Relaxed structures: LaYTa2O8

Shear strain was applied to LaYTa2O8 between [010] and [100]. The strain is the decrease of the right angle between them, in hundredths of a radian. Indices refer to the conventional cell of the ordered crystal (P2). Only the atoms relaxed in the strained cells.

LaYTa2O8 (P2), +1.5% shear strain between [010] and [100], relaxed in PBE (VASP):
12
Lattice="0.0393 5.2419 0 5.6706 0.0425 0 -0.0047 -0.6231 -5.3912" pbc="T T T"
La 1.308 -0.606 -5.385
O 5.095 0.83 -4.573
O 2.484 1.03 -4.04
O 3.269 3.378 -4.027
O 0.548 3.533 -3.407
Ta 1.804 2.314 -2.689
Y 4.406 4.957 -2.702
O 0.534 1.106 -1.985
O 3.256 1.283 -1.363
O 2.499 3.629 -1.355
O 5.119 3.855 -0.812
Ta 3.908 2.659 -0.007

LaYTa2O8 (P2), +3% shear strain between [010] and [100], relaxed in PBE (VASP):
12
Lattice="0.0786 5.2419 0 5.6706 0.0851 0 -0.0093 -0.6231 -5.3912" pbc="T T T"
La 1.304 -0.589 -5.38
O 5.101 0.864 -4.568
O 2.494 1.05 -4.041
O 3.293 3.399 -4.027
O 0.572 3.542 -3.41
Ta 1.82 2.319 -2.683
Y 4.44 4.983 -2.709
O 0.545 1.117 -1.984
O 3.268 1.304 -1.361
O 2.524 3.651 -1.359
O 5.148 3.887 -0.811
Ta 3.929 2.696 -0.014

LaYTa2O8 (P2), +4.5% shear strain between [010] and [100], relaxed in PBE (VASP):
12
Lattice="0.1179 5.2419 0 5.6706 0.1276 0 -0.014 -0.6231 -5.3912" pbc="T T T"
La 1.301 -0.572 -5.374
O 5.106 0.898 -4.561
O 2.504 1.069 -4.041
O 3.318 3.421 -4.029
O 0.596 3.551 -3.413
Ta 1.836 2.324 -2.677
Y 4.472 5.008 -2.716
O 0.557 1.129 -1.981
O 3.28 1.325 -1.359
O 2.55 3.673 -1.364
O 5.177 3.919 -0.811
Ta 3.951 2.733 -0.022
